Relaxed structures: Ni3Cu

Superlattices of Ni3Cu and Ni3Au were built with (010) interfaces. Each has n planes of Cu and then n of Au, and n was varied. Indices refer to the conventional cell of the ordered crystal (C2/m). On the cubic axes of the simpler crystal in which Ni and Cu aren't told apart, (010) is of the type {110}. Each stands free: its atoms and lattice relaxed, so the two kinds of layer share one in-plane lattice. The two pure crystals are given unstrained, in the same structure.

Ni3Cu (C2/m), spin-polarized, relaxed in PBEsol (VASP):
{"group": "C2/m", "cell": {"a": 8.176, "b": 2.462, "c": 4.274, "beta": 100.07}, "sites": [["Cu", "2d", 0, 0.5, 0.5], ["Ni", "2a", 0, 0, 0], ["Ni", "4i", 0.2479, 0.5, 0.246]]}
